Relaxed structures: Mg5Zn

In Mg5Zn, one Zn atom in 12 was replaced by Al, Ag or Cd. All runs used one cell of 72 atoms, in which the atoms and the lattice relaxed.

Mg5Zn (Pmmm), relaxed in PBEsol:
{"group": "Pmmm", "cell": {"a": 3.116, "b": 3.137, "c": 12.804}, "sites": [["Mg", "1a", 0, 0, 0], ["Mg", "2q", 0, 0, 0.3596], ["Mg", "2t", 0.5, 0.5, 0.1789], ["Zn", "1h", 0.5, 0.5, 0.5]]}

Mg5Zn (Pmmm), relaxed in r2SCAN:
{"group": "Pmmm", "cell": {"a": 3.144, "b": 3.148, "c": 12.694}, "sites": [["Mg", "1a", 0, 0, 0], ["Mg", "2q", 0, 0, 0.3615], ["Mg", "2t", 0.5, 0.5, 0.1799], ["Zn", "1h", 0.5, 0.5, 0.5]]}

Mg5Zn (Pmmm), relaxed in HSE06:
{"group": "Pmmm", "cell": {"a": 3.141, "b": 3.166, "c": 12.936}, "sites": [["Mg", "1a", 0, 0, 0], ["Mg", "2q", 0, 0, 0.3569], ["Mg", "2t", 0.5, 0.5, 0.1775], ["Zn", "1h", 0.5, 0.5, 0.5]]}

Mg5Zn (Pmmm), relaxed in HSE12s:
{"group": "Pmmm", "cell": {"a": 3.147, "b": 3.173, "c": 12.955}, "sites": [["Mg", "1a", 0, 0, 0], ["Mg", "2q", 0, 0, 0.3561], ["Mg", "2t", 0.5, 0.5, 0.1772], ["Zn", "1h", 0.5, 0.5, 0.5]]}

Al substituting for Zn in Mg5Zn (Pmmm), 1 in 12, relaxed in PBEsol:
{"group": "Fmmm", "cell": {"a": 12.497, "b": 18.6, "c": 25.907}, "sites": [["Al", "4b", 0, 0, 0.5], ["Mg", "8i", 0, 0, 0.1609], ["Mg", "8i", 0, 0, 0.3379], ["Mg", "16l", 0.1249, 0.25, 0.25], ["Mg", "16m", 0, 0.1666, 0.16], ["Mg", "16m", 0, 0.168, 0.3391], ["Mg", "16n", 0.2489, 0, 0.1618], ["Mg", "32p", 0.1248, 0.2495, 0.068], ["Mg", "32p", 0.1249, 0.0838, 0.25], ["Mg", "32p", 0.1256, 0.0823, 0.0707], ["Mg", "32p", 0.1259, 0.0837, 0.426], ["Mg", "32p", 0.2492, 0.1674, 0.1606], ["Zn", "4a", 0, 0, 0], ["Zn", "8g", 0.2426, 0, 0.5], ["Zn", "8h", 0, 0.1596, 0.5], ["Zn", "8h", 0, 0.1619, 0], ["Zn", "16o", 0.2477, 0.1621, 0.5]]}

Al substituting for Zn in Mg5Zn (Pmmm), 1 in 12, relaxed in r2SCAN:
{"group": "Fmmm", "cell": {"a": 12.49, "b": 18.645, "c": 25.945}, "sites": [["Al", "4b", 0, 0, 0.5], ["Mg", "8i", 0, 0, 0.1608], ["Mg", "8i", 0, 0, 0.338], ["Mg", "16l", 0.1249, 0.25, 0.25], ["Mg", "16m", 0, 0.1666, 0.1599], ["Mg", "16m", 0, 0.168, 0.3393], ["Mg", "16n", 0.249, 0, 0.1617], ["Mg", "32p", 0.1248, 0.2496, 0.0676], ["Mg", "32p", 0.1249, 0.0838, 0.25], ["Mg", "32p", 0.1256, 0.0823, 0.0705], ["Mg", "32p", 0.1258, 0.0836, 0.4263], ["Mg", "32p", 0.2493, 0.1674, 0.1605], ["Zn", "4a", 0, 0, 0], ["Zn", "8g", 0.2427, 0, 0.5], ["Zn", "8h", 0, 0.1592, 0.5], ["Zn", "8h", 0, 0.1615, 0], ["Zn", "16o", 0.2478, 0.1617, 0.5]]}

Al substituting for Zn in Mg5Zn (Pmmm), 1 in 12, relaxed in HSE06:
{"group": "Fmmm", "cell": {"a": 12.589, "b": 18.744, "c": 26.205}, "sites": [["Al", "4b", 0, 0, 0.5], ["Mg", "8i", 0, 0, 0.1611], ["Mg", "8i", 0, 0, 0.3376], ["Mg", "16l", 0.1249, 0.25, 0.25], ["Mg", "16m", 0, 0.1666, 0.1607], ["Mg", "16m", 0, 0.1676, 0.3386], ["Mg", "16n", 0.2492, 0, 0.1619], ["Mg", "32p", 0.1247, 0.2497, 0.07], ["Mg", "32p", 0.125, 0.0836, 0.2499], ["Mg", "32p", 0.1254, 0.0826, 0.0716], ["Mg", "32p", 0.1254, 0.0836, 0.4258], ["Mg", "32p", 0.2494, 0.1671, 0.1612], ["Zn", "4a", 0, 0, 0], ["Zn", "8g", 0.2442, 0, 0.5], ["Zn", "8h", 0, 0.1616, 0.5], ["Zn", "8h", 0, 0.1632, 0], ["Zn", "16o", 0.2484, 0.1641, 0.5]]}

Al substituting for Zn in Mg5Zn (Pmmm), 1 in 12, relaxed in HSE12s:
{"group": "Fmmm", "cell": {"a": 12.622, "b": 18.787, "c": 26.214}, "sites": [["Al", "4b", 0, 0, 0.5], ["Mg", "8i", 0, 0, 0.1613], ["Mg", "8i", 0, 0, 0.3375], ["Mg", "16l", 0.1249, 0.25, 0.25], ["Mg", "16m", 0, 0.1666, 0.1609], ["Mg", "16m", 0, 0.1674, 0.3385], ["Mg", "16n", 0.2493, 0, 0.162], ["Mg", "32p", 0.1247, 0.2497, 0.0706], ["Mg", "32p", 0.125, 0.0836, 0.2499], ["Mg", "32p", 0.1253, 0.0835, 0.4256], ["Mg", "32p", 0.1254, 0.0827, 0.0721], ["Mg", "32p", 0.2495, 0.1671, 0.1614], ["Zn", "4a", 0, 0, 0], ["Zn", "8g", 0.2449, 0, 0.5], ["Zn", "8h", 0, 0.1622, 0.5], ["Zn", "8h", 0, 0.1636, 0], ["Zn", "16o", 0.2486, 0.1644, 0.5]]}

Ag substituting for Zn in Mg5Zn (Pmmm), 1 in 12, relaxed in PBEsol:
{"group": "Fmmm", "cell": {"a": 12.535, "b": 18.757, "c": 25.56}, "sites": [["Ag", "4b", 0, 0, 0.5], ["Mg", "8i", 0, 0, 0.1604], ["Mg", "8i", 0, 0, 0.3395], ["Mg", "16l", 0.125, 0.25, 0.25], ["Mg", "16m", 0, 0.1667, 0.3396], ["Mg", "16m", 0, 0.1667, 0.1603], ["Mg", "16n", 0.2499, 0, 0.1604], ["Mg", "32p", 0.1249, 0.0834, 0.07], ["Mg", "32p", 0.1249, 0.2497, 0.4301], ["Mg", "32p", 0.125, 0.0833, 0.25], ["Mg", "32p", 0.1255, 0.0834, 0.4303], ["Mg", "32p", 0.2499, 0.1667, 0.3397], ["Zn", "4a", 0, 0, 0], ["Zn", "8g", 0.2493, 0, 0], ["Zn", "8h", 0, 0.1661, 0.5], ["Zn", "8h", 0, 0.167, 0], ["Zn", "16o", 0.2491, 0.1669, 0]]}

Ag substituting for Zn in Mg5Zn (Pmmm), 1 in 12, relaxed in r2SCAN:
{"group": "Fmmm", "cell": {"a": 12.575, "b": 18.811, "c": 25.511}, "sites": [["Ag", "4b", 0, 0, 0.5], ["Mg", "8i", 0, 0, 0.1606], ["Mg", "8i", 0, 0, 0.3396], ["Mg", "16l", 0.1249, 0.25, 0.25], ["Mg", "16m", 0, 0.1667, 0.1603], ["Mg", "16m", 0, 0.1667, 0.3397], ["Mg", "16n", 0.2498, 0, 0.1605], ["Mg", "32p", 0.1247, 0.0834, 0.07], ["Mg", "32p", 0.1249, 0.2498, 0.4305], ["Mg", "32p", 0.125, 0.0834, 0.25], ["Mg", "32p", 0.1257, 0.0835, 0.4302], ["Mg", "32p", 0.25, 0.1668, 0.3397], ["Zn", "4a", 0, 0, 0], ["Zn", "8g", 0.249, 0, 0], ["Zn", "8h", 0, 0.1659, 0.5], ["Zn", "8h", 0, 0.1665, 0], ["Zn", "16o", 0.2491, 0.1664, 0]]}

Ag substituting for Zn in Mg5Zn (Pmmm), 1 in 12, relaxed in HSE06:
{"group": "Fmmm", "cell": {"a": 12.65, "b": 18.943, "c": 25.772}, "sites": [["Ag", "4b", 0, 0, 0.5], ["Mg", "8i", 0, 0, 0.161], ["Mg", "8i", 0, 0, 0.3391], ["Mg", "16l", 0.125, 0.25, 0.25], ["Mg", "16m", 0, 0.1665, 0.339], ["Mg", "16m", 0, 0.1667, 0.161], ["Mg", "16n", 0.2499, 0, 0.1609], ["Mg", "32p", 0.1247, 0.0836, 0.0712], ["Mg", "32p", 0.125, 0.2497, 0.4286], ["Mg", "32p", 0.125, 0.0832, 0.25], ["Mg", "32p", 0.1255, 0.0834, 0.4295], ["Mg", "32p", 0.2499, 0.1666, 0.339], ["Zn", "4a", 0, 0, 0], ["Zn", "8g", 0.2483, 0, 0], ["Zn", "8h", 0, 0.1672, 0.5], ["Zn", "8h", 0, 0.1677, 0], ["Zn", "16o", 0.2488, 0.1674, 0]]}

Ag substituting for Zn in Mg5Zn (Pmmm), 1 in 12, relaxed in HSE12s:
{"group": "Fmmm", "cell": {"a": 12.678, "b": 18.978, "c": 25.802}, "sites": [["Ag", "4b", 0, 0, 0.5], ["Mg", "8i", 0, 0, 0.1611], ["Mg", "8i", 0, 0, 0.3391], ["Mg", "16l", 0.125, 0.25, 0.25], ["Mg", "16m", 0, 0.1665, 0.3389], ["Mg", "16m", 0, 0.1667, 0.1612], ["Mg", "16n", 0.25, 0, 0.161], ["Mg", "32p", 0.1247, 0.0836, 0.0716], ["Mg", "32p", 0.125, 0.2497, 0.4281], ["Mg", "32p", 0.125, 0.0832, 0.25], ["Mg", "32p", 0.1254, 0.0834, 0.4292], ["Mg", "32p", 0.2499, 0.1666, 0.3389], ["Zn", "4a", 0, 0, 0], ["Zn", "8g", 0.2481, 0, 0], ["Zn", "8h", 0, 0.1675, 0.5], ["Zn", "8h", 0, 0.1678, 0], ["Zn", "16o", 0.2488, 0.1675, 0]]}

Cd substituting for Zn in Mg5Zn (Pmmm), 1 in 12, relaxed in PBEsol:
{"group": "Fmmm", "cell": {"a": 12.571, "b": 18.719, "c": 25.659}, "sites": [["Cd", "4b", 0, 0, 0.5], ["Mg", "8i", 0, 0, 0.1608], ["Mg", "8i", 0, 0, 0.339], ["Mg", "16l", 0.1248, 0.25, 0.25], ["Mg", "16m", 0, 0.1665, 0.1605], ["Mg", "16m", 0, 0.1675, 0.3391], ["Mg", "16n", 0.2491, 0, 0.1612], ["Mg", "32p", 0.1248, 0.0831, 0.0703], ["Mg", "32p", 0.1249, 0.0834, 0.2502], ["Mg", "32p", 0.125, 0.2496, 0.0696], ["Mg", "32p", 0.1275, 0.0849, 0.4274], ["Mg", "32p", 0.2493, 0.1671, 0.161], ["Zn", "4a", 0, 0, 0], ["Zn", "8g", 0.2491, 0, 0.5], ["Zn", "8h", 0, 0.1654, 0.5], ["Zn", "8h", 0, 0.1656, 0], ["Zn", "16o", 0.2494, 0.1655, 0.5]]}

Cd substituting for Zn in Mg5Zn (Pmmm), 1 in 12, relaxed in r2SCAN:
{"group": "Fmmm", "cell": {"a": 12.611, "b": 18.819, "c": 25.54}, "sites": [["Cd", "4b", 0, 0, 0.5], ["Mg", "8i", 0, 0, 0.1608], ["Mg", "8i", 0, 0, 0.3393], ["Mg", "16l", 0.1248, 0.25, 0.25], ["Mg", "16m", 0, 0.1665, 0.1603], ["Mg", "16m", 0, 0.1676, 0.3394], ["Mg", "16n", 0.249, 0, 0.1611], ["Mg", "32p", 0.1247, 0.083, 0.07], ["Mg", "32p", 0.1249, 0.0835, 0.2502], ["Mg", "32p", 0.125, 0.2496, 0.0689], ["Mg", "32p", 0.1276, 0.0849, 0.4277], ["Mg", "32p", 0.2493, 0.1672, 0.1607], ["Zn", "4a", 0, 0, 0], ["Zn", "8g", 0.2493, 0, 0.5], ["Zn", "8h", 0, 0.1649, 0.5], ["Zn", "8h", 0, 0.165, 0], ["Zn", "16o", 0.2496, 0.1649, 0.5]]}

Cd substituting for Zn in Mg5Zn (Pmmm), 1 in 12, relaxed in HSE06:
{"group": "Fmmm", "cell": {"a": 12.692, "b": 18.893, "c": 25.884}, "sites": [["Cd", "4b", 0, 0, 0.5], ["Mg", "8i", 0, 0, 0.1614], ["Mg", "8i", 0, 0, 0.3385], ["Mg", "16l", 0.1248, 0.25, 0.25], ["Mg", "16m", 0, 0.1665, 0.1611], ["Mg", "16m", 0, 0.1674, 0.3385], ["Mg", "16n", 0.2491, 0, 0.1617], ["Mg", "32p", 0.1247, 0.0832, 0.0715], ["Mg", "32p", 0.1249, 0.0834, 0.2501], ["Mg", "32p", 0.1251, 0.2496, 0.0711], ["Mg", "32p", 0.1273, 0.0848, 0.4264], ["Mg", "32p", 0.2494, 0.1671, 0.1615], ["Zn", "4a", 0, 0, 0], ["Zn", "8g", 0.2496, 0, 0.5], ["Zn", "8h", 0, 0.1661, 0], ["Zn", "8h", 0, 0.1661, 0.5], ["Zn", "16o", 0.2496, 0.1659, 0.5]]}

Cd substituting for Zn in Mg5Zn (Pmmm), 1 in 12, relaxed in HSE12s:
{"group": "Fmmm", "cell": {"a": 12.718, "b": 18.928, "c": 25.919}, "sites": [["Cd", "4b", 0, 0, 0.5], ["Mg", "8i", 0, 0, 0.1615], ["Mg", "8i", 0, 0, 0.3384], ["Mg", "16l", 0.1248, 0.25, 0.25], ["Mg", "16m", 0, 0.1665, 0.1613], ["Mg", "16m", 0, 0.1674, 0.3384], ["Mg", "16n", 0.2492, 0, 0.1618], ["Mg", "32p", 0.1247, 0.0832, 0.0719], ["Mg", "32p", 0.1249, 0.0834, 0.2501], ["Mg", "32p", 0.1251, 0.2496, 0.0716], ["Mg", "32p", 0.1272, 0.0848, 0.4261], ["Mg", "32p", 0.2494, 0.167, 0.1617], ["Zn", "4a", 0, 0, 0], ["Zn", "8g", 0.2497, 0, 0.5], ["Zn", "8h", 0, 0.1662, 0], ["Zn", "8h", 0, 0.1663, 0.5], ["Zn", "16o", 0.2496, 0.1661, 0.5]]}
